Crystal record: FeCd2SeTe2 (C2/m)

FeCd2SeTe2 was modelled from SnGe2SeTe2 (Immm; itself made from GeTe by substitution) by replacing Sn by Fe, then replacing Ge by Cd.

Method
PBEsol: plane-wave DFT (VASP), gave the structure
HSE06: hybrid DFT (VASP), at the PBEsol geometry
MACE-MPA-0: machine-learned potential, relaxed for itself

Computing times, on virtual CPUs of a shared Intel Xeon server
Method | k-points | One run
PBEsol (VASP) | 6×6×5 | not given
HSE06 (VASP) | 3×3×3 | not given
MACE-MPA-0 | n/a | under 1 s on 1 CPU
PBEsol+DMFT (w2dynamics) | 6×6×6 | 18 min on 16 CPUs
One run is the wall time to compute the 12-atom cell from scratch, at fixed geometry with those k-points, plus any analysis of its bands, orbitals and charges, which differs between methods. DMFT's k-points and times are for primitive cells, which can have fewer atoms, and one run covers its bands and all the iterations of its loop.

A machine-learned potential finds that this structure, once disturbed, distorts and gains at least 21 meV per atom. The density of states is a broadened average over interpolated bands, and can be 20% or more from the value at the Fermi level itself. Bulk FeCd2SeTe2 was computed with one antiparallel order, which can lower its symmetry. At its relaxed geometry under PBEsol, the parallel order ends about 45 meV per magnetic atom higher, and no other order was tried. A review of the runs doubts the density of states from PBEsol (VASP), as the average over energy may be far from the value at the Fermi level itself, and can even change the other way.

Properties
Property | Method and value
Formation energy (eV/atom) | PBEsol gives −0.088, MACE-MPA-0 gives −0.131
Spin moment per atom (μB) | PBEsol gives 0.04, HSE06 gives 0.14
Volume per atom (Å³) | PBEsol gives 23.65, MACE-MPA-0 gives 25.38
Bulk modulus (GPa) | MACE-MPA-0 gives 42
Density of states within 0.4 eV of E_F (states/eV per atom) | PBEsol gives 0.77

It has no band gap in PBEsol, and the states at the Fermi level are mainly Fe d. Dynamical mean-field theory (PBEsol+DMFT in w2dynamics; U = 6.6 eV and J = 0.82 eV on Fe d; a static U of 3 eV on Se p and 2 eV on Te p) describes the paramagnet at 600 K. Such results depend on U and J, and some true Mott insulators stay metals. The paramagnet is a metal whose carriers scatter off the localised d electrons of Fe, so no mass enhancement is given. It has unscreened d moments of up to 2.5 μB.

Stability
At 0 K, MACE-MPA-0 finds it unstable, with imaginary vibration at the zone centre (down to 51i cm⁻¹).

Structure
{"space_group": "C2/m (No. 12)", "abc_angstrom": [7.145, 12.163, 7.133], "angles": [90, 113.71, 90], "sites": [["Cd", "4g", 0, 0.3455, 0], ["Se", "4i", 0.2001, 0, 0.7925], ["Fe", "2a", 0, 0, 0], ["Te", "8j", 0.2624, 0.1458, 0.2553], ["Cd", "4h", 0, 0.1569, 0.5], ["Fe", "2d", 0, 0.5, 0.5]]}